Pb3GeSn8S8Te2Se2 (Cm)

This crystal was modelled from PbSn2S2Se (Cmc21) by making a 2 + 2 superlattice of Se and Te (001) planes ({110} on the underlying tetragonal axes), then replacing 25% of the Pb by Ge in an ordered pattern.

Method
VASP relaxed the cell in r2SCAN, with PBE PAW potentials (S, Ge_d, Se, Sn_d, Te, Pb_d), a 500 eV cutoff, Gaussian smearing of 0.02 eV. That geometry also served for the hybrid HSE06 (VASP).

Computing times, on virtual CPUs of a shared Intel Xeon server
Method | k-points | One run
r2SCAN (VASP) | 4×4×2 | 4.8 min on 16 CPUs
HSE06 (VASP) | 2×2×1 | 4.5 min on 16 CPUs
One run is the wall time to compute the 24-atom cell from scratch, at fixed geometry with those k-points, plus any analysis of its bands, orbitals and charges, which differs between methods.

Spin-orbit coupling is left out of the properties listed below, though the crystal holds Pb and Te. The formation energy's elemental references include the S8 molecule.

Structure
The crystal is monoclinic, Cm (No. 8), with a = 6.242 Å, b = 18.095 Å, c = 12.274 Å, β = 90.7°. Its sites are S 4b (0.184, 0.1485, 0.4886), 4b (0.193, 0.1629, 0.9778), 4b (0.318, 0.3381, 0.2279), 4b (0.311, 0.3357, 0.7313); Te 2a (0.270, 0, 0.2429), 2a (0.692, 0, 0.4952); Se 2a (0.238, 0, 0.7284), 2a (0.751, 0, 0.9936); Sn 4b (0.223, 0.1668, 0.2754), 4b (0.224, 0.1655, 0.7628), 4b (0.284, 0.3353, 0.0141), 4b (0.280, 0.3332, 0.5179); Ge 2a (0.228, 0, 0.5123); Pb 2a (0.256, 0, 0.9918), 2a (0.769, 0, 0.2406), 2a (0.760, 0, 0.7523).

Properties
Band gap (eV): r2SCAN gives 1.02, HSE06 gives 1.31
Formation energy (eV/atom): r2SCAN gives −0.409
Volume per atom (Å³): r2SCAN gives 28.88
Harmonic-mean electron mass (m_e): r2SCAN gives 0.397

In r2SCAN the gap is direct in this ordered cell. PBEsol in the program VASP disagrees on the band gap, giving 0.34 eV.

Stability
At 0 K, the machine-learned potential PET-MAD-S 1.6 finds it unstable, with imaginary vibration at the zone centre (down to 78i cm⁻¹).